Crystal record: PbSiP2 (P3m1)

This crystal was built from PbSiBi2 (P3m1; itself made from GaN by substitution) by replacing Bi by P.

PBEsol: plane-wave DFT (VASP), gave the structure
PET-MAD-S 1.6: machine-learned potential, relaxed for itself
r2SCAN: meta-GGA DFT (VASP), at the PBEsol geometry

Computing times, on virtual CPUs of a shared server
Method | k-points | One run
PBEsol (VASP) | 10×10×6 | 54 s on 1 CPU
r2SCAN (VASP) | 10×10×6 | 4.2 min on 1 CPU
PET-MAD-S 1.6 | n/a | under 1 s on 1 CPU
One run is the wall time to compute the 4-atom cell from scratch, at fixed geometry with those k-points, plus any analysis of its bands, orbitals and charges, which differs between methods.

An atom moved by 1.4 Å as the cell relaxed, so its bonds may not be those that it was built with. The cell's proportions changed by 61% as it relaxed. A machine-learned potential finds that this structure, once disturbed, distorts and gains at least 6 meV per atom. Spin-orbit coupling is left out of the properties listed below, though the crystal holds Pb. The formation energy's elemental references include orthorhombic P.

Method | Band gap (eV) | Formation energy (eV/atom) | Volume per atom (Å³) | Bulk modulus (GPa)
PBEsol | 0.20 | 0.058 | 26.09 | n/a
PET-MAD-S 1.6 | n/a | −0.013 | 27.73 | 19
r2SCAN | 0.51 | n/a | n/a | n/a

At 0 K, PET-MAD-S 1.6 finds no imaginary vibration in a supercell of 64 atoms. In PBEsol it is unstable against its elements.

The crystal is trigonal (P3m1). Its primitive cell in fractional coordinates:
a, b, c = 3.722, 3.722, 8.699 Å; α, β, γ = 90°, 90°, 120°
Si 0.6667 0.3333 0.0439
Pb 0 0 0.4713
P 0 0 0.9361
P 0.6667 0.3333 0.2987